Computed properties of Fe2Cr3S8 (R3m)

This crystal was built from Fe2Cr3O8 (R3m) by replacing O by S.

Method
We optimised the atoms and lattice with plane-wave PBEsol in VASP, keeping the symmetry. We then ran LAK (VASP) on the result.

Computing times, on virtual CPUs of a shared Intel Xeon server
Method | k-points | One run
PBEsol (VASP) | 6×6×6 | 2.4 min on 8 CPUs
LAK (VASP) | 6×6×6 | 8.3 min on 6 CPUs
One run is the wall time to compute the 13-atom cell from scratch, at fixed geometry with those k-points, plus any analysis of its bands, orbitals and charges, which differs between methods.

The density of states is a broadened average over interpolated bands, and can be 20% or more from the value at the Fermi level itself. Bulk Fe2Cr3S8 was computed with one antiparallel order, which can lower its symmetry. At its relaxed geometry under PBEsol, the parallel order ends about 20 meV per magnetic atom higher, and no other order was tried.

Properties
Property | Method and value
Spin moment per atom (μB) | LAK gives 0.31
Density of states within 0.4 eV of E_F (states/eV per atom) | LAK gives 0.35

The hybrid HSE03 in the program VASP has no result, as it failed a test of convergence.

Structure
The crystal is trigonal (R3m). Its primitive cell in POSCAR format:
Fe2Cr3S8
1.0
0 -5.2634 3.8765
-3.3571 -5.2634 -1.9382
3.3571 -5.2634 -1.9382
S Cr Fe
8 3 2
Direct
0.6318 0.6318 0.1181
0.6318 0.1181 0.6318
0.1181 0.6318 0.6318
0.6213 0.6213 0.6213
0.1235 0.1235 0.1235
0.585 0.1496 0.1496
0.1496 0.1496 0.585
0.1496 0.585 0.1496
0.8515 0.3764 0.3764
0.3764 0.3764 0.8515
0.3764 0.8515 0.3764
0.9859 0.9859 0.9859
0.3989 0.3989 0.3989